Tetragonal SrNb2Cu2 from first principles

SrNb2Cu2 was derived from SrNb2Ir2 (I4/mmm) by replacing Ir by Cu.

Method
Structure relaxed by r2SCAN in our DFT code. Relaxed separately: the hybrid HSE06 (our DFT code), PBEsol (our DFT code) and the hybrid HISS (our DFT code).

Computing times, on virtual CPUs of a shared AMD EPYC server
Method | k-points | One run
r2SCAN (our DFT code) | 8×8×8 | 33 s on 1 CPU
r2SCAN (GPAW) | 8×8×8 | not given
PBEsol (our DFT code) | 8×8×8 | 27 s on 1 CPU
r2SCAN+SOC (our DFT code) | 8×8×8 | 87 s on 1 CPU
HSE06 (our DFT code) | 7×7×7 | 41 s on 4 CPUs
HISS (our DFT code) | 7×7×7 | 49 s on 4 CPUs
One run is the wall time to compute the 5-atom cell from scratch, at fixed geometry with those k-points, plus any analysis of its bands, orbitals and charges, which differs between methods.

The cell's proportions changed by 41% as it relaxed. A machine-learned potential finds that this structure, once disturbed, distorts and gains at least 27 meV per atom. HSE06 tends to make a metal's bands too wide and its moments too large, so a GGA is often nearer to measurement. HISS tends to make a metal's bands too wide and its moments too large, so a GGA is often nearer to measurement. HISS is a doubly range-separated hybrid on PBE, with exact exchange only at middle range. The density of states is a broadened average over interpolated bands, and can be 20% or more from the value at the Fermi level itself.

Structure
data_SrNb2Cu2
_symmetry_space_group_name_H-M 'I4/mmm'
_symmetry_Int_Tables_number 139
_cell_length_a 3.931
_cell_length_b 3.931
_cell_length_c 12.955
_cell_angle_alpha 90
_cell_angle_beta 90
_cell_angle_gamma 90
loop_
_atom_site_label
_atom_site_fract_x
_atom_site_fract_y
_atom_site_fract_z
Sr1 0 0 0
Nb1 0 0.5 0.25
Cu1 0 0 0.3956

Stability
At 0 K, PBEsol finds it unstable, with imaginary vibration at the zone centre (down to 29i cm⁻¹). In r2SCAN it is unstable against its elements.

Properties
Property | Method and value
Formation energy (eV/atom) | r2SCAN gives 0.344, HSE06 gives 0.415, PBEsol gives 0.340
Volume per atom (Å³) | r2SCAN gives 20.02, HSE06 gives 20.31, PBEsol gives 19.34, HISS gives 20.34
Density of states at E_F (states/eV per atom) | r2SCAN gives 0.99, HSE06 gives 0.84, PBEsol gives 1.02, HISS gives 0.84
Highest phonon at Γ (cm⁻¹) | HSE06 gives 188

It has no band gap in r2SCAN, and the states at the Fermi level are mainly Nb d. It has none in HSE06 or HISS either. The machine-learned potential SevenNet-0 has no result, as it relaxes the parent to another structure.